Relaxed structures: Sc2S3

Films of Sc2S3 with (10-10) faces were cut to different thicknesses. Each has the bulk's composition, and bare surfaces. The in-plane lattice was held at the bulk's, and all atoms relaxed.

Sc2S3 (R-3c), relaxed in r2SCAN+rVV10:
{"group": "R-3c", "cell": {"a": 6.434, "c": 17.566}, "sites": [["S", "18e", 0, 0.3093, 0.75], ["Sc", "12c", 0, 0, 0.1537]]}

The (10-10) surface of Sc2S3 (R-3c), 3.7 Å film, relaxed in HSE06:
20
Lattice="6.4535 0 0 0 17.5527 0 0 0 15.1051" pbc="T T F"
S 4.489 7.773 6.078
S 1.965 16.55 6.078
S 5.466 1.292 6.535
S 0.988 10.068 6.535
S 2.579 3.474 6.917
S 3.875 12.25 6.917
Sc 3.595 5.794 7.347
Sc 2.859 14.571 7.347
Sc 3.186 0.713 7.402
Sc 3.268 9.489 7.402
Sc 6.412 8.063 7.703
Sc 0.041 16.84 7.703
Sc 0.368 2.982 7.758
Sc 6.085 11.758 7.758
S 5.806 5.302 8.188
S 0.648 14.079 8.188
S 2.239 7.485 8.57
S 4.214 16.261 8.57
S 1.262 1.003 9.027
S 5.191 9.78 9.027

The (10-10) surface of Sc2S3 (R-3c), 3.7 Å film, relaxed in PBEsol:
20
Lattice="6.389 0 0 0 17.4489 0 0 0 15.1051" pbc="T T F"
S 4.436 7.733 6.08
S 1.953 16.457 6.08
S 5.426 1.278 6.526
S 0.963 10.002 6.526
S 2.586 3.428 6.943
S 3.803 12.153 6.943
Sc 3.561 5.766 7.344
Sc 2.828 14.491 7.344
Sc 3.155 0.716 7.401
Sc 3.234 9.44 7.401
Sc 6.35 8.009 7.704
Sc 0.039 16.733 7.704
Sc 0.366 2.958 7.761
Sc 6.023 11.683 7.761
S 5.78 5.296 8.162
S 0.609 14.02 8.162
S 2.231 7.446 8.579
S 4.158 16.171 8.579
S 1.241 0.992 9.025
S 5.148 9.716 9.025

The (10-10) surface of Sc2S3 (R-3c), 3.7 Å film, relaxed in r2SCAN:
20
Lattice="6.454 0 0 0 17.6194 0 0 0 15.1051" pbc="T T F"
S 4.485 7.807 6.072
S 1.969 16.617 6.072
S 5.467 1.298 6.53
S 0.987 10.107 6.53
S 2.576 3.488 6.918
S 3.878 12.298 6.918
Sc 3.591 5.817 7.341
Sc 2.863 14.627 7.341
Sc 3.186 0.712 7.404
Sc 3.268 9.521 7.404
Sc 6.413 8.098 7.701
Sc 0.041 16.908 7.701
Sc 0.364 2.992 7.764
Sc 6.09 11.802 7.764
S 5.803 5.321 8.187
S 0.651 14.131 8.187
S 2.24 7.512 8.575
S 4.214 16.322 8.575
S 1.258 1.002 9.033
S 5.196 9.812 9.033

The (10-10) surface of Sc2S3 (R-3c), 3.7 Å film, relaxed in r2SCAN+rVV10:
20
Lattice="6.4336 0 0 0 17.5663 0 0 0 15.1051" pbc="T T F"
S 4.466 7.787 6.068
S 1.968 16.57 6.068
S 5.454 1.29 6.522
S 0.98 10.073 6.522
S 2.574 3.469 6.922
S 3.86 12.252 6.922
Sc 3.576 5.803 7.339
Sc 2.858 14.586 7.339
Sc 3.176 0.718 7.404
Sc 3.258 9.501 7.404
Sc 6.392 8.065 7.702
Sc 0.041 16.848 7.702
Sc 0.359 2.98 7.766
Sc 6.075 11.763 7.766
S 5.791 5.314 8.183
S 0.643 14.097 8.183
S 2.237 7.493 8.584
S 4.197 16.276 8.584
S 1.249 0.996 9.037
S 5.184 9.78 9.037

The (10-10) surface of Sc2S3 (R-3c), 5.5 Å film, relaxed in HSE06:
30
Lattice="6.4535 0 0 0 17.5527 0 0 0 16.9501" pbc="T T F"
S 3.752 7.314 5.435
S 2.702 16.091 5.435
S 0.876 4.333 6.145
S 5.578 13.11 6.145
S 5.753 0.948 6.696
Sc 2.748 5.608 6.741
S 0.701 9.725 6.696
Sc 3.706 14.384 6.741
Sc 3.496 0.154 6.921
Sc 2.957 8.931 6.921
Sc 6.422 2.978 7.865
Sc 0.031 11.754 7.865
S 4.332 4.461 8.349
S 2.122 13.237 8.349
S 2.029 1.463 8.475
S 4.425 10.239 8.475
S 2.122 7.241 8.601
S 4.332 16.017 8.601
Sc 0.031 8.724 9.085
Sc 6.422 17.5 9.085
Sc 3.496 2.771 10.029
Sc 2.957 11.547 10.029
Sc 3.706 6.094 10.209
Sc 2.748 14.87 10.209
S 5.753 1.977 10.254
S 0.701 10.753 10.254
S 5.578 7.368 10.805
S 0.876 16.145 10.805
S 2.702 4.388 11.515
S 3.752 13.164 11.515

The (10-10) surface of Sc2S3 (R-3c), 5.5 Å film, relaxed in PBEsol:
30
Lattice="6.389 0 0 0 17.4489 0 0 0 16.9501" pbc="T T F"
S 3.746 7.282 5.469
S 2.643 16.007 5.469
S 0.865 4.33 6.172
S 5.524 13.054 6.172
S 5.731 0.976 6.687
S 0.658 9.701 6.687
Sc 2.764 5.563 6.759
Sc 3.625 14.287 6.759
Sc 3.494 0.164 6.931
Sc 2.895 8.889 6.931
Sc 0.004 2.969 7.902
Sc 6.385 11.694 7.902
S 4.325 4.446 8.383
S 2.064 13.17 8.383
S 2.039 1.454 8.475
S 4.35 10.179 8.475
S 2.064 7.187 8.568
S 4.325 15.911 8.568
Sc 6.385 8.663 9.048
Sc 0.004 17.388 9.048
Sc 3.494 2.744 10.019
Sc 2.895 11.468 10.019
Sc 3.625 6.07 10.191
Sc 2.764 14.794 10.191
S 5.731 1.932 10.263
S 0.658 10.656 10.263
S 5.524 7.303 10.778
S 0.865 16.027 10.778
S 2.643 4.35 11.481
S 3.746 13.075 11.481

The (10-10) surface of Sc2S3 (R-3c), 5.5 Å film, relaxed in r2SCAN:
30
Lattice="6.454 0 0 0 17.6194 0 0 0 16.9501" pbc="T T F"
S 3.789 7.346 5.453
S 2.665 16.156 5.453
S 0.893 4.356 6.155
S 5.561 13.166 6.155
S 5.75 0.981 6.681
Sc 2.779 5.625 6.745
S 0.704 9.791 6.681
Sc 3.675 14.435 6.745
Sc 3.505 0.154 6.926
Sc 2.949 8.964 6.926
Sc 6.438 2.991 7.875
Sc 0.016 11.8 7.875
S 4.357 4.486 8.364
S 2.097 13.296 8.364
S 2.043 1.468 8.475
S 4.411 10.278 8.475
S 2.097 7.26 8.586
S 4.357 16.07 8.586
Sc 0.016 8.756 9.075
Sc 6.438 17.565 9.075
Sc 3.505 2.783 10.024
Sc 2.949 11.592 10.024
Sc 3.675 6.121 10.205
Sc 2.779 14.931 10.205
S 5.75 1.956 10.269
S 0.704 10.765 10.269
S 5.561 7.39 10.795
S 0.893 16.199 10.795
S 2.665 4.4 11.497
S 3.789 13.21 11.497

The (10-10) surface of Sc2S3 (R-3c), 5.5 Å film, relaxed in r2SCAN+rVV10:
30
Lattice="6.4336 0 0 0 17.5663 0 0 0 16.9501" pbc="T T F"
S 3.82 7.325 5.47
S 2.613 16.108 5.47
S 0.88 4.361 6.166
S 5.553 13.145 6.166
S 5.736 0.988 6.677
Sc 2.784 5.607 6.746
S 0.697 9.771 6.677
Sc 3.65 14.39 6.746
Sc 3.49 0.163 6.917
Sc 2.943 8.946 6.917
Sc 6.422 2.989 7.888
Sc 0.012 11.772 7.888
S 4.34 4.467 8.374
S 2.093 13.25 8.374
S 2.04 1.464 8.475
S 4.394 10.247 8.475
S 2.093 7.244 8.576
S 4.34 16.027 8.576
Sc 0.012 8.722 9.062
Sc 6.422 17.505 9.062
Sc 3.49 2.765 10.033
Sc 2.943 11.548 10.033
Sc 3.65 6.104 10.204
Sc 2.784 14.887 10.204
S 5.736 1.94 10.273
S 0.697 10.723 10.273
S 5.553 7.349 10.784
S 0.88 16.133 10.784
S 2.613 4.386 11.481
S 3.82 13.169 11.481

The (10-10) surface of Sc2S3 (R-3c), 7.4 Å film, relaxed in HSE06:
40
Lattice="6.4535 0 0 0 17.5527 0 0 0 18.7952" pbc="T T F"
S 5.703 1.257 6.509
S 1.135 4.371 6.528
S 0.751 10.034 6.509
S 5.319 13.148 6.528
S 3.217 7.512 6.56
S 3.236 16.289 6.56
Sc 5.331 8.581 7.054
Sc 1.122 17.357 7.054
Sc 0.018 3.022 8.126
Sc 2.332 5.671 8.054
Sc 6.436 11.798 8.126
Sc 4.122 14.447 8.054
Sc 4.349 0.194 8.315
Sc 2.105 8.97 8.315
S 4.327 4.27 8.63
S 2.127 13.046 8.63
S 2.078 1.412 8.665
S 0.161 7.297 8.663
S 4.376 10.188 8.665
S 6.292 16.074 8.663
S 1.149 4.439 10.13
S 3.388 7.33 10.132
S 5.304 13.216 10.13
S 3.066 16.106 10.132
S 5.353 1.581 10.165
S 1.1 10.357 10.165
Sc 5.332 5.657 10.48
Sc 1.122 14.434 10.48
Sc 0.895 0.18 10.741
Sc 3.209 2.829 10.669
Sc 5.559 8.956 10.741
Sc 3.244 11.605 10.669
Sc 2.105 6.047 11.741
Sc 4.349 14.823 11.741
S 6.444 7.115 12.235
S 0.009 15.891 12.235
S 2.092 1.479 12.268
S 3.978 4.594 12.286
S 4.361 10.256 12.268
S 2.476 13.37 12.286

The (10-10) surface of Sc2S3 (R-3c), 7.4 Å film, relaxed in PBEsol:
40
Lattice="6.389 0 0 0 17.4489 0 0 0 18.7952" pbc="T T F"
S 5.644 1.261 6.536
S 0.745 9.985 6.536
S 1.116 4.345 6.574
S 3.154 7.464 6.592
S 5.273 13.07 6.574
S 3.235 16.188 6.592
Sc 5.256 8.55 7.058
Sc 1.133 17.275 7.058
Sc 2.288 5.656 8.107
Sc 4.101 14.381 8.107
Sc 0.016 2.995 8.174
Sc 6.373 11.72 8.174
Sc 4.326 0.19 8.342
Sc 2.063 8.915 8.342
S 4.273 4.243 8.6
S 2.116 12.967 8.6
S 2.082 1.416 8.654
S 0.122 7.253 8.665
S 4.307 10.141 8.654
S 6.267 15.977 8.665
S 1.112 4.4 10.141
S 3.317 7.288 10.13
S 5.277 13.125 10.141
S 3.072 16.013 10.13
S 5.31 1.574 10.195
S 1.079 10.298 10.195
Sc 5.258 5.626 10.453
Sc 1.131 14.35 10.453
Sc 3.179 2.821 10.621
Sc 3.21 11.545 10.621
Sc 0.907 0.16 10.688
Sc 5.482 8.884 10.688
Sc 2.062 5.99 11.737
Sc 4.327 14.715 11.737
S 2.079 1.471 12.222
S 6.349 7.077 12.204
S 4.31 10.196 12.222
S 0.04 15.802 12.204
S 3.94 4.555 12.259
S 2.449 13.28 12.259

The (10-10) surface of Sc2S3 (R-3c), 7.4 Å film, relaxed in r2SCAN:
40
Lattice="6.454 0 0 0 17.6194 0 0 0 18.7952" pbc="T T F"
S 5.684 1.274 6.513
S 1.135 4.381 6.535
S 0.77 10.084 6.513
S 5.319 13.191 6.535
S 3.227 7.528 6.568
S 3.227 16.338 6.568
Sc 5.336 8.628 7.037
Sc 1.118 17.438 7.037
Sc 0.011 3.031 8.138
Sc 2.324 5.696 8.064
Sc 6.443 11.841 8.138
Sc 4.13 14.506 8.064
Sc 4.346 0.186 8.319
Sc 2.108 8.996 8.319
S 4.331 4.298 8.616
S 0.152 7.327 8.647
S 2.123 13.108 8.616
S 6.302 16.137 8.647
S 2.083 1.42 8.652
S 4.371 10.23 8.652
S 1.144 4.453 10.143
S 3.379 7.356 10.149
S 5.31 13.263 10.143
S 3.075 16.166 10.149
S 5.35 1.575 10.179
S 1.104 10.385 10.179
Sc 5.335 5.687 10.476
Sc 1.119 14.496 10.476
Sc 0.903 0.177 10.731
Sc 3.216 2.842 10.657
Sc 5.551 8.986 10.731
Sc 3.238 11.652 10.657
Sc 2.109 6.055 11.758
Sc 4.345 14.864 11.758
S 0 7.155 12.228
S 0 15.965 12.228
S 2.092 1.492 12.26
S 3.997 4.599 12.282
S 4.362 10.302 12.26
S 2.457 13.409 12.282

The (10-10) surface of Sc2S3 (R-3c), 7.4 Å film, relaxed in r2SCAN+rVV10:
40
Lattice="6.4336 0 0 0 17.5663 0 0 0 18.7952" pbc="T T F"
S 5.659 1.273 6.515
S 1.125 4.371 6.539
S 0.775 10.057 6.515
S 5.308 13.155 6.539
S 3.212 7.501 6.571
S 3.222 16.284 6.571
Sc 5.318 8.604 7.031
Sc 1.116 17.387 7.031
Sc 0.01 3.021 8.145
Sc 2.31 5.682 8.074
Sc 6.424 11.804 8.145
Sc 4.124 14.465 8.074
Sc 4.333 0.186 8.325
Sc 2.1 8.969 8.325
S 2.08 1.42 8.647
S 4.313 4.284 8.613
S 0.142 7.303 8.649
S 4.353 10.203 8.647
S 2.121 13.067 8.613
S 6.291 16.087 8.649
S 1.136 4.435 10.148
S 3.359 7.335 10.146
S 5.297 13.218 10.148
S 3.075 16.118 10.146
S 5.338 1.572 10.183
S 1.096 10.355 10.183
Sc 5.317 5.67 10.47
Sc 1.116 14.453 10.47
Sc 0.907 0.174 10.721
Sc 3.207 2.835 10.65
Sc 5.526 8.957 10.721
Sc 3.227 11.618 10.65
Sc 2.101 6.035 11.764
Sc 4.333 14.818 11.764
S 6.428 7.137 12.224
S 0.005 15.92 12.224
S 2.091 1.484 12.256
S 3.992 4.582 12.28
S 4.342 10.267 12.256
S 2.442 13.365 12.28
